Relaxed structures: InN

In InN, every In atom was replaced by Zr or Hf. Each began in the structure of InN, and the atoms and the lattice relaxed within its symmetry.

ZrN (Fm-3m), held on the lattice of InN, relaxed in PBE (Quantum ESPRESSO):
{"group": "Fm-3m", "cell": {"a": 4.699}, "sites": [["N", "4b", 0, 0, 0.5], ["Zr", "4a", 0, 0, 0]]}
